Relaxed structures: Cd3HgTe4

In Cd3HgTe4, one Te atom in 16 was replaced by Se, Sb or Bi. All runs used one cell of 32 atoms, in which the atoms and the lattice relaxed.

Se substituting for Te in Cd3HgTe4 (I-42m), 1 in 16, relaxed in r2SCAN:
32
Lattice="6.5404 -6.5404 -0.0008 -6.5412 -6.5412 0 0.0004 -6.5416 -13.0507" pbc="T T T"
Hg -0.03 -13.053 -12.999
Cd -3.252 -9.831 -13
Te -1.68 -14.717 -11.385
Te -4.9 -11.482 -11.386
Te 1.634 -11.402 -11.385
Te -1.6 -8.183 -11.386
Cd -0.001 -16.351 -9.799
Cd 3.269 -13.081 -9.799
Cd -3.352 -13.161 -9.691
Cd 0.078 -9.73 -9.691
Te 1.634 -14.717 -8.159
Te 4.916 -11.457 -8.166
Te -1.635 -11.447 -8.184
Se 1.644 -8.185 -8.151
Hg 3.243 -9.784 -6.579
Cd 0.079 -6.62 -6.633
Cd -0.01 -13.072 -6.54
Hg -3.257 -9.825 -6.513
Te 1.619 -11.417 -4.916
Te -1.594 -8.162 -4.924
Te 4.876 -8.16 -4.916
Te 1.621 -4.947 -4.924
Cd -3.257 -6.523 -3.312
Cd -0.018 -3.284 -3.312
Cd 0.008 -9.786 -3.244
Cd 3.245 -6.549 -3.244
Te -4.902 -8.181 -1.693
Te -1.642 -11.44 -1.641
Te 1.635 -8.176 -1.57
Te -1.645 -4.897 -1.641
Cd -3.282 -9.8 -0.016
Hg -6.532 -6.551 -0.021

Se substituting for Te in Cd3HgTe4 (I-42m), 1 in 16, relaxed in PBEsol:
32
Lattice="6.4768 -6.4768 -0.0007 -6.4775 -6.4775 0 0.0003 -6.4779 -12.9133" pbc="T T T"
Hg -0.027 -12.928 -12.865
Cd -3.22 -9.735 -12.864
Te -1.662 -14.574 -11.266
Te -4.852 -11.371 -11.266
Te 1.619 -11.293 -11.266
Te -1.585 -8.103 -11.266
Cd -0.002 -16.193 -9.695
Cd 3.238 -12.953 -9.695
Cd -3.316 -13.031 -9.591
Cd 0.076 -9.639 -9.591
Te 1.618 -14.573 -8.074
Te -1.619 -11.336 -8.097
Te 4.867 -11.345 -8.078
Se 1.628 -8.106 -8.065
Cd 0.075 -6.553 -6.56
Cd -0.01 -12.945 -6.468
Hg 3.205 -9.682 -6.515
Hg -3.227 -9.728 -6.447
Te 1.604 -11.306 -4.864
Te -1.579 -8.083 -4.871
Te 4.829 -8.082 -4.864
Te 1.606 -4.898 -4.871
Cd -3.225 -6.459 -3.276
Cd -0.018 -3.253 -3.276
Cd 0.008 -9.693 -3.21
Cd 3.215 -6.485 -3.21
Te -4.854 -8.101 -1.675
Te -1.626 -11.329 -1.623
Te 1.62 -8.097 -1.554
Te -1.628 -4.849 -1.623
Cd -3.25 -9.705 -0.016
Hg -6.468 -6.487 -0.02

Sb substituting for Te in Cd3HgTe4 (I-42m), 1 in 16, relaxed in r2SCAN:
32
Lattice="6.519 -6.519 0.0063 -6.52 -6.52 0 -0.0068 -6.5132 -13.2523" pbc="T T T"
Cd 3.263 -9.783 -13.23
Hg -0.013 -6.507 -13.209
Te -1.613 -14.673 -11.587
Te -4.878 -11.377 -11.595
Te 1.633 -11.427 -11.587
Te -1.663 -8.162 -11.595
Cd -0.02 -16.323 -9.902
Cd -3.277 -13.059 -9.946
Cd 3.283 -13.02 -9.902
Cd 0.019 -9.763 -9.946
Sb 1.56 -8.08 -8.352
Te 1.622 -14.662 -8.281
Te -1.619 -11.421 -8.288
Te 4.871 -11.391 -8.218
Hg 3.088 -9.608 -6.71
Cd 0 -13.041 -6.596
Hg -3.257 -9.783 -6.641
Cd 0.024 -6.544 -6.605
Te 1.662 -11.422 -4.965
Te -1.639 -8.153 -4.95
Te 4.902 -8.182 -4.965
Te 1.633 -4.881 -4.95
Cd -0.003 -9.817 -3.336
Cd -3.266 -6.531 -3.286
Cd 3.297 -6.517 -3.336
Cd 0.011 -3.254 -3.286
Te 1.637 -8.157 -1.71
Te -1.627 -11.413 -1.646
Te -4.886 -8.154 -1.62
Te -1.623 -4.897 -1.649
Cd 3.245 -9.765 -0.033
Hg 0.029 -6.549 -0.014

Sb substituting for Te in Cd3HgTe4 (I-42m), 1 in 16, relaxed in PBEsol:
32
Lattice="6.4576 -6.4576 0.0032 -6.4592 -6.4592 0 -0.004 -6.4553 -13.0892" pbc="T T T"
Cd 3.236 -9.695 -13.065
Hg -0.011 -6.448 -13.047
Te -4.83 -11.274 -11.451
Te -1.644 -8.089 -11.451
Te -1.598 -14.535 -11.446
Te 1.617 -11.321 -11.446
Cd -0.018 -16.171 -9.785
Cd -3.247 -12.941 -9.82
Cd 3.253 -12.9 -9.785
Cd 0.022 -9.671 -9.82
Te 1.608 -14.526 -8.182
Te -1.604 -11.315 -8.192
Sb 1.553 -8.012 -8.242
Te 4.829 -11.288 -8.121
Hg -3.224 -9.695 -6.56
Hg 3.086 -9.546 -6.626
Cd -0.001 -12.917 -6.522
Cd 0.027 -6.486 -6.525
Te 1.645 -11.313 -4.909
Te -1.626 -8.074 -4.892
Te 4.854 -8.104 -4.909
Te 1.615 -4.833 -4.892
Cd -0.004 -9.723 -3.299
Cd 3.264 -6.455 -3.299
Cd -3.238 -6.471 -3.246
Cd 0.011 -3.221 -3.246
Te 1.62 -8.079 -1.694
Te -1.613 -11.305 -1.629
Te -4.842 -8.077 -1.597
Te -1.609 -4.85 -1.63
Cd 3.214 -9.673 -0.034
Hg 0.027 -6.486 -0.016

Bi substituting for Te in Cd3HgTe4 (I-42m), 1 in 16, spin-polarized, relaxed in r2SCAN:
32
Lattice="6.5217 -6.5217 0.0039 -6.53 -6.53 0 -0.0081 -6.522 -13.3035" pbc="T T T"
Cd 3.266 -9.796 -13.276
Hg -0.013 -6.517 -13.26
Te -4.89 -11.378 -11.656
Te -1.682 -8.17 -11.656
Te -1.6 -14.699 -11.647
Te 1.639 -11.46 -11.647
Cd -3.225 -13.025 -10.048
Cd -0.035 -9.835 -10.048
Cd -0.021 -16.344 -9.938
Cd 3.284 -13.039 -9.938
Bi 1.533 -8.063 -8.42
Te 1.612 -14.672 -8.318
Te -1.628 -11.432 -8.299
Te 4.874 -11.404 -8.256
Hg -3.284 -9.777 -6.663
Hg 3.098 -9.628 -6.704
Cd 0.001 -13.061 -6.611
Cd -0.016 -6.514 -6.558
Te 1.657 -11.446 -4.974
Te -1.66 -8.173 -4.95
Te 4.916 -8.187 -4.974
Te 1.643 -4.87 -4.95
Cd -0.01 -9.842 -3.349
Cd -3.278 -6.544 -3.279
Cd 3.312 -6.52 -3.349
Cd 0.014 -3.252 -3.279
Te 1.638 -8.168 -1.746
Te -1.624 -4.906 -1.653
Te -1.635 -11.425 -1.647
Te -4.893 -8.167 -1.608
Cd 3.237 -9.767 -0.056
Hg 0.039 -6.569 -0.04

Bi substituting for Te in Cd3HgTe4 (I-42m), 1 in 16, spin-polarized, relaxed in PBEsol:
32
Lattice="6.4542 -6.4542 0.0031 -6.4652 -6.4652 0 -0.0086 -6.4566 -13.1606" pbc="T T T"
Cd 3.232 -9.697 -13.132
Hg -0.015 -6.45 -13.117
Te -1.587 -14.549 -11.522
Te -4.842 -11.263 -11.529
Te 1.619 -11.344 -11.522
Te -1.667 -8.088 -11.529
Cd -3.199 -12.895 -9.938
Cd -0.036 -9.731 -9.938
Cd -0.024 -16.177 -9.833
Cd 3.246 -12.906 -9.833
Bi 1.526 -7.991 -8.32
Te 1.593 -14.523 -8.23
Te -1.614 -11.316 -8.213
Te 4.825 -11.291 -8.168
Hg -3.248 -9.682 -6.594
Hg 3.093 -9.558 -6.622
Cd -0.003 -12.927 -6.547
Cd -0.014 -6.451 -6.487
Te 1.636 -11.329 -4.924
Te -1.649 -8.087 -4.899
Te 4.864 -8.101 -4.924
Te 1.622 -4.816 -4.899
Cd -0.016 -9.738 -3.316
Cd 3.273 -6.45 -3.316
Cd -3.249 -6.478 -3.242
Cd 0.013 -3.216 -3.242
Te 1.617 -8.082 -1.732
Te -1.621 -11.31 -1.631
Te -4.847 -8.084 -1.587
Te -1.61 -4.855 -1.637
Cd 3.2 -9.665 -0.057
Hg 0.035 -6.5 -0.039
